Relaxed structures: YPtSn

In YPtSn, a fraction x of the Sn atoms was replaced by Ge. Every composition used one cell of 12 atoms with 4 of these sites, and the atoms and the lattice relaxed.

YPtSn (F-43m), relaxed in SCAN (VASP):
{"group": "F-43m", "cell": {"a": 6.572}, "sites": [["Pt", "4d", 0.25, 0.25, 0.75], ["Sn", "4b", 0, 0, 0.5], ["Y", "4a", 0, 0, 0]]}

Y4Pt4Sn3Ge (P-43m), unstable to distortion according to a learned potential, relaxed in PBEsol (our DFT code):
{"group": "P-43m", "cell": {"a": 6.519}, "sites": [["Ge", "1b", 0.5, 0.5, 0.5], ["Pt", "4e", 0.2537, 0.2537, 0.7463], ["Sn", "3d", 0, 0, 0.5], ["Y", "1a", 0, 0, 0], ["Y", "3c", 0, 0.5, 0.5]]}

Y2Pt2SnGe (P-4m2), relaxed in r2SCAN (our DFT code):
{"group": "P-4m2", "cell": {"a": 4.611, "c": 6.522}, "sites": [["Ge", "1d", 0, 0, 0.5], ["Pt", "2g", 0, 0.5, 0.2556], ["Sn", "1b", 0.5, 0.5, 0], ["Y", "1a", 0, 0, 0], ["Y", "1c", 0.5, 0.5, 0.5]]}

Y2Pt2SnGe (P-4m2), relaxed in PBEsol (our DFT code):
{"group": "P-4m2", "cell": {"a": 4.575, "c": 6.472}, "sites": [["Ge", "1d", 0, 0, 0.5], ["Pt", "2g", 0, 0.5, 0.2566], ["Sn", "1b", 0.5, 0.5, 0], ["Y", "1a", 0, 0, 0], ["Y", "1c", 0.5, 0.5, 0.5]]}

Y2Pt2SnGe (P-4m2), relaxed in SCAN (VASP):
{"group": "P-4m2", "cell": {"a": 4.581, "c": 6.48}, "sites": [["Ge", "1d", 0, 0, 0.5], ["Pt", "2g", 0, 0.5, 0.2559], ["Sn", "1b", 0.5, 0.5, 0], ["Y", "1a", 0, 0, 0], ["Y", "1c", 0.5, 0.5, 0.5]]}

Y4Pt4SnGe3 (P-43m), unstable to distortion according to a learned potential, relaxed in PBEsol (our DFT code):
{"group": "P-43m", "cell": {"a": 6.421}, "sites": [["Ge", "3c", 0, 0.5, 0.5], ["Pt", "4e", 0.2531, 0.2531, 0.2531], ["Sn", "1a", 0, 0, 0], ["Y", "1b", 0.5, 0.5, 0.5], ["Y", "3d", 0, 0, 0.5]]}

YPtGe (F-43m), relaxed in r2SCAN (our DFT code):
{"group": "F-43m", "cell": {"a": 6.416}, "sites": [["Ge", "4b", 0, 0, 0.5], ["Pt", "4d", 0.25, 0.25, 0.75], ["Y", "4a", 0, 0, 0]]}

YPtGe (F-43m), relaxed in PBEsol (our DFT code):
{"group": "F-43m", "cell": {"a": 6.369}, "sites": [["Ge", "4b", 0, 0, 0.5], ["Pt", "4d", 0.25, 0.25, 0.75], ["Y", "4a", 0, 0, 0]]}

YPtGe (F-43m), relaxed in SCAN (VASP):
{"group": "F-43m", "cell": {"a": 6.377}, "sites": [["Ge", "4b", 0, 0, 0.5], ["Pt", "4d", 0.25, 0.25, 0.75], ["Y", "4a", 0, 0, 0]]}
